Crystal record: Ca4Cu2S3O3 (C2)

This crystal was modelled from Ca2CuO3 (Immm) by replacing 50% of the O by S in an ordered pattern.

r2SCAN: meta-GGA DFT (VASP), gave the structure
HSE06: hybrid DFT (VASP), at the r2SCAN geometry
PBEsol: plane-wave DFT (VASP), relaxed for itself
MACE-MPA-0: machine-learned potential, relaxed for itself

Computing times, on virtual CPUs of a shared AMD EPYC server
Method | k-points | One run
r2SCAN (VASP) | 7×7×7 | not given
r2SCAN (GPAW) | 7×7×7 | 25 min on 8 CPUs
PBEsol (VASP) | 7×7×7 | not given
HSE06 (VASP) | 6×6×6 | not given
MACE-MPA-0 | n/a | under 1 s on 1 CPU
PBEsol+DMFT (w2dynamics) | 6×6×6 | not given
One run is the wall time to compute the 12-atom cell from scratch, at fixed geometry with those k-points, plus any analysis of its bands, orbitals and charges, which differs between methods. HSE06 (VASP) takes its exact exchange from every second k-point along each axis. DMFT's k-points and times are for primitive cells, which can have fewer atoms, and one run covers its bands and all the iterations of its loop.

A machine-learned potential finds that this structure, once disturbed, distorts and gains at least 23 meV per atom. The HSE06 k-mesh misses a band edge, which was reached by a step of 0.11 eV along the r2SCAN bands. The formation energy's elemental references include the S8 molecule. A review of the runs doubts the band gap from PBEsol+DMFT (w2dynamics), as the run may have ended in a false, metastable or unconverged electronic or spin state.

data_Ca4Cu2S3O3
_symmetry_space_group_name_H-M 'C2'
_symmetry_Int_Tables_number 5
_cell_length_a 5.556
_cell_length_b 13.465
_cell_length_c 5.519
_cell_angle_alpha 90
_cell_angle_beta 98.83
_cell_angle_gamma 90
loop_
_atom_site_label
_atom_site_fract_x
_atom_site_fract_y
_atom_site_fract_z
O1 0.2903 0.4888 0.2422
S1 0 0.6575 0.5
S2 0 0.1553 0
O2 0 0.8469 0
S3 0 0.3357 0.5
Ca1 0 0.8656 0.5
Ca2 0 0.3786 0
Ca3 0 0.6795 0
Ca4 0 0.1188 0.5
Cu1 0 0.988 0
Cu2 0 0.4966 0.5

Band gap (eV): r2SCAN gives 0.29, HSE06 gives 0.84, PBEsol gives 0.04
Formation energy (eV/atom): r2SCAN gives −1.925, PBEsol gives −1.767, MACE-MPA-0 gives −1.772
Volume per atom (Å³): r2SCAN gives 17.00, PBEsol gives 16.50, MACE-MPA-0 gives 17.19

Dynamical mean-field theory (PBEsol+DMFT in w2dynamics; U = 9.4 eV and J = 0.98 eV on Cu d; a static U of 8 eV on O p and 3 eV on S p) describes the paramagnet at 600 K. Such results depend on U and J, and some true Mott insulators stay metals. The paramagnet is a Fermi liquid. It has a mass enhancement of 1.0 and no large unscreened d moment.

At 0 K, MACE-MPA-0 finds it unstable, with imaginary vibration at the zone centre (down to 116i cm⁻¹).